Relaxed structures: SrMg2Zn2

Films of SrMg2Zn2 with (100) faces were cut to different thicknesses. Each has the bulk's composition, and bare surfaces. Indices refer to the conventional cell of the ordered crystal (I4/mmm). The in-plane lattice was held at the bulk's, and all atoms relaxed.

SrMg2Zn2 (I4/mmm), relaxed in r2SCAN:
{"group": "I4/mmm", "cell": {"a": 4.458, "c": 12.083}, "sites": [["Mg", "4d", 0, 0.5, 0.25], ["Sr", "2a", 0, 0, 0], ["Zn", "4e", 0, 0, 0.3952]]}

SrMg2Zn2 (I4/mmm), relaxed in r2SCAN+rVV10:
{"group": "I4/mmm", "cell": {"a": 4.436, "c": 12.054}, "sites": [["Mg", "4d", 0, 0.5, 0.25], ["Sr", "2a", 0, 0, 0], ["Zn", "4e", 0, 0, 0.3955]]}

The (100) surface of SrMg2Zn2 (I4/mmm), 6.6 Å film, relaxed in r2SCAN:
15
Lattice="12.0797 0 0 0 4.4587 0 0 0 17.4197" pbc="T T F"
Mg 2.952 0 6.61
Mg 9.128 0 6.61
Zn 1.243 2.229 6.645
Sr 6.04 2.229 6.617
Zn 10.837 2.229 6.645
Sr 0 0 8.71
Zn 4.801 0 8.71
Zn 7.279 0 8.71
Mg 3.115 2.229 8.71
Mg 8.964 2.229 8.71
Mg 2.952 0 10.81
Mg 9.128 0 10.81
Zn 1.243 2.229 10.775
Sr 6.04 2.229 10.803
Zn 10.837 2.229 10.775

The (100) surface of SrMg2Zn2 (I4/mmm), 6.6 Å film, relaxed in PBEsol:
15
Lattice="12.0016 0 0 0 4.4196 0 0 0 17.4197" pbc="T T F"
Mg 2.942 0 6.586
Mg 9.059 0 6.586
Sr 6.001 2.21 6.649
Zn 1.232 2.21 6.657
Zn 10.769 2.21 6.657
Sr 0 0 8.71
Zn 4.765 0 8.71
Zn 7.236 0 8.71
Mg 3.095 2.21 8.71
Mg 8.906 2.21 8.71
Mg 2.942 0 10.834
Mg 9.059 0 10.834
Zn 1.232 2.21 10.762
Sr 6.001 2.21 10.77
Zn 10.769 2.21 10.762

The (100) surface of SrMg2Zn2 (I4/mmm), 6.6 Å film, relaxed in r2SCAN+rVV10:
15
Lattice="12.0521 0 0 0 4.437 0 0 0 17.4197" pbc="T T F"
Mg 2.948 0 6.604
Mg 9.104 0 6.604
Sr 6.026 2.218 6.617
Zn 1.238 2.218 6.652
Zn 10.814 2.218 6.652
Sr 0 0 8.71
Zn 4.79 0 8.71
Zn 7.262 0 8.71
Mg 3.107 2.218 8.71
Mg 8.945 2.218 8.71
Mg 2.948 0 10.816
Mg 9.104 0 10.816
Zn 1.238 2.218 10.767
Sr 6.026 2.218 10.803
Zn 10.814 2.218 10.767

The (100) surface of SrMg2Zn2 (I4/mmm), 8.8 Å film, relaxed in r2SCAN:
20
Lattice="12.0797 0 0 0 4.4587 0 0 0 19.6295" pbc="T T F"
Mg 2.954 0 6.59
Mg 9.125 0 6.59
Zn 1.254 2.229 6.642
Sr 6.04 2.229 6.626
Zn 10.826 2.229 6.642
Sr 0 0 8.749
Zn 4.782 0 8.683
Zn 7.297 0 8.683
Mg 3.07 2.229 8.77
Mg 9.01 2.229 8.77
Mg 2.97 0 10.86
Mg 9.11 0 10.86
Zn 1.258 2.229 10.947
Sr 6.04 2.229 10.881
Zn 10.822 2.229 10.947
Sr 0 0 13.004
Zn 4.786 0 12.988
Zn 7.294 0 12.988
Mg 3.085 2.229 13.039
Mg 8.994 2.229 13.039

The (100) surface of SrMg2Zn2 (I4/mmm), 8.8 Å film, relaxed in PBEsol:
20
Lattice="12.0016 0 0 0 4.4196 0 0 0 19.6295" pbc="T T F"
Mg 2.951 0 6.578
Mg 9.05 0 6.578
Zn 1.244 2.21 6.652
Sr 6.001 2.21 6.676
Zn 10.757 2.21 6.652
Sr 0 0 8.746
Zn 4.752 0 8.707
Zn 7.25 0 8.707
Mg 3.051 2.21 8.768
Mg 8.951 2.21 8.768
Mg 2.95 0 10.861
Mg 9.052 0 10.861
Zn 1.249 2.21 10.923
Sr 6.001 2.21 10.883
Zn 10.753 2.21 10.923
Sr 0 0 12.953
Zn 4.757 0 12.978
Zn 7.245 0 12.978
Mg 3.049 2.21 13.052
Mg 8.952 2.21 13.052

The (100) surface of SrMg2Zn2 (I4/mmm), 8.8 Å film, relaxed in r2SCAN+rVV10:
20
Lattice="12.0521 0 0 0 4.437 0 0 0 19.6295" pbc="T T F"
Mg 2.95 0 6.587
Mg 9.102 0 6.587
Sr 6.026 2.218 6.629
Zn 1.248 2.218 6.654
Zn 10.804 2.218 6.654
Zn 4.772 0 8.686
Zn 7.28 0 8.686
Sr 0 0 8.756
Mg 3.061 2.218 8.77
Mg 8.991 2.218 8.77
Mg 2.965 0 10.859
Mg 9.087 0 10.859
Zn 1.254 2.218 10.943
Sr 6.026 2.218 10.874
Zn 10.798 2.218 10.943
Sr 0 0 13.001
Zn 4.778 0 12.975
Zn 7.274 0 12.975
Mg 3.076 2.218 13.043
Mg 8.976 2.218 13.043

The (100) surface of SrMg2Zn2 (I4/mmm), 11.0 Å film, relaxed in r2SCAN:
25
Lattice="12.0797 0 0 0 4.4587 0 0 0 21.8393" pbc="T T F"
Mg 2.949 0 6.578
Mg 9.131 0 6.578
Sr 6.04 2.229 6.603
Zn 1.243 2.229 6.652
Zn 10.836 2.229 6.652
Zn 4.79 0 8.668
Zn 7.29 0 8.668
Sr 0 0 8.765
Mg 3.078 2.229 8.766
Mg 9.002 2.229 8.766
Mg 3.042 0 10.92
Mg 9.038 0 10.92
Zn 1.258 2.229 10.92
Sr 6.04 2.229 10.92
Zn 10.822 2.229 10.92
Sr 0 0 13.075
Mg 3.078 2.229 13.074
Mg 9.002 2.229 13.074
Zn 4.79 0 13.171
Zn 7.29 0 13.171
Zn 1.243 2.229 15.187
Sr 6.04 2.229 15.236
Zn 10.836 2.229 15.187
Mg 2.949 0 15.262
Mg 9.131 0 15.262

The (100) surface of SrMg2Zn2 (I4/mmm), 11.0 Å film, relaxed in PBEsol:
25
Lattice="12.0016 0 0 0 4.4196 0 0 0 21.8393" pbc="T T F"
Mg 2.941 0 6.585
Mg 9.06 0 6.585
Zn 1.235 2.21 6.681
Sr 6.001 2.21 6.659
Zn 10.767 2.21 6.681
Zn 4.759 0 8.696
Zn 7.243 0 8.696
Sr 0 0 8.78
Mg 3.058 2.21 8.78
Mg 8.943 2.21 8.78
Mg 3.015 0 10.92
Mg 8.986 0 10.92
Zn 1.245 2.21 10.92
Sr 6.001 2.21 10.92
Zn 10.756 2.21 10.92
Sr 0 0 13.059
Zn 4.759 0 13.143
Zn 7.243 0 13.143
Mg 3.058 2.21 13.059
Mg 8.943 2.21 13.059
Zn 1.235 2.21 15.158
Sr 6.001 2.21 15.18
Zn 10.767 2.21 15.158
Mg 2.941 0 15.254
Mg 9.06 0 15.254

The (100) surface of SrMg2Zn2 (I4/mmm), 11.0 Å film, relaxed in r2SCAN+rVV10:
25
Lattice="12.0521 0 0 0 4.437 0 0 0 21.8393" pbc="T T F"
Mg 2.945 0 6.582
Mg 9.107 0 6.582
Sr 6.026 2.218 6.612
Zn 1.238 2.218 6.67
Zn 10.814 2.218 6.67
Zn 4.78 0 8.679
Zn 7.272 0 8.679
Sr 0 0 8.775
Mg 3.07 2.218 8.772
Mg 8.982 2.218 8.772
Mg 3.035 0 10.92
Mg 9.017 0 10.92
Zn 1.254 2.218 10.92
Sr 6.026 2.218 10.92
Zn 10.799 2.218 10.92
Sr 0 0 13.065
Mg 3.07 2.218 13.067
Mg 8.982 2.218 13.067
Zn 4.78 0 13.161
Zn 7.272 0 13.161
Zn 1.238 2.218 15.169
Sr 6.026 2.218 15.227
Zn 10.814 2.218 15.169
Mg 2.945 0 15.257
Mg 9.107 0 15.257

The (100) surface of SrMg2Zn2 (I4/mmm), 13.3 Å film, relaxed in r2SCAN:
30
Lattice="12.0797 0 0 0 4.4587 0 0 0 24.0492" pbc="T T F"
Mg 2.954 0 6.582
Mg 9.126 0 6.582
Zn 1.245 2.229 6.643
Sr 6.04 2.229 6.634
Zn 10.835 2.229 6.643
Sr 0 0 8.747
Zn 4.779 0 8.691
Zn 7.3 0 8.691
Mg 3.076 2.229 8.765
Mg 9.004 2.229 8.765
Mg 3.017 0 10.919
Mg 9.062 0 10.919
Zn 1.264 2.229 10.911
Sr 6.04 2.229 10.937
Zn 10.816 2.229 10.911
Sr 0 0 13.112
Zn 4.776 0 13.138
Zn 7.304 0 13.138
Mg 3.022 2.229 13.131
Mg 9.057 2.229 13.131
Mg 2.964 0 15.285
Mg 9.116 0 15.285
Sr 6.04 2.229 15.302
Zn 1.261 2.229 15.358
Zn 10.819 2.229 15.358
Sr 0 0 17.415
Zn 4.795 0 17.406
Zn 7.285 0 17.406
Mg 3.086 2.229 17.467
Mg 8.994 2.229 17.467

The (100) surface of SrMg2Zn2 (I4/mmm), 13.3 Å film, relaxed in PBEsol:
30
Lattice="12.0016 0 0 0 4.4196 0 0 0 24.0492" pbc="T T F"
Mg 2.951 0 6.593
Mg 9.05 0 6.593
Zn 1.237 2.21 6.676
Sr 6.001 2.21 6.695
Zn 10.764 2.21 6.676
Zn 4.749 0 8.73
Zn 7.253 0 8.73
Sr 0 0 8.767
Mg 3.055 2.21 8.789
Mg 8.947 2.21 8.789
Mg 2.995 0 10.932
Mg 9.007 0 10.932
Zn 1.251 2.21 10.916
Zn 10.751 2.21 10.916
Sr 6.001 2.21 10.951
Sr 0 0 13.098
Zn 4.75 0 13.133
Zn 7.251 0 13.133
Mg 3.006 2.21 13.117
Mg 8.995 2.21 13.117
Mg 2.946 0 15.26
Mg 9.056 0 15.26
Zn 1.252 2.21 15.319
Sr 6.001 2.21 15.282
Zn 10.75 2.21 15.319
Sr 0 0 17.355
Zn 4.763 0 17.374
Zn 7.238 0 17.374
Mg 3.049 2.21 17.457
Mg 8.952 2.21 17.457

The (100) surface of SrMg2Zn2 (I4/mmm), 13.3 Å film, relaxed in r2SCAN+rVV10:
30
Lattice="12.0521 0 0 0 4.437 0 0 0 24.0492" pbc="T T F"
Mg 2.95 0 6.591
Mg 9.102 0 6.591
Sr 6.026 2.218 6.647
Zn 1.24 2.218 6.664
Zn 10.812 2.218 6.664
Zn 4.769 0 8.707
Zn 7.283 0 8.707
Sr 0 0 8.763
Mg 3.067 2.218 8.777
Mg 8.985 2.218 8.777
Mg 3.01 0 10.924
Mg 9.042 0 10.924
Zn 1.259 2.218 10.917
Sr 6.026 2.218 10.941
Zn 10.793 2.218 10.917
Sr 0 0 13.108
Zn 4.767 0 13.132
Zn 7.285 0 13.132
Mg 3.016 2.218 13.125
Mg 9.036 2.218 13.125
Mg 2.959 0 15.272
Mg 9.093 0 15.272
Zn 1.257 2.218 15.342
Sr 6.026 2.218 15.286
Zn 10.795 2.218 15.342
Sr 0 0 17.402
Zn 4.786 0 17.385
Zn 7.266 0 17.385
Mg 3.076 2.218 17.459
Mg 8.976 2.218 17.459
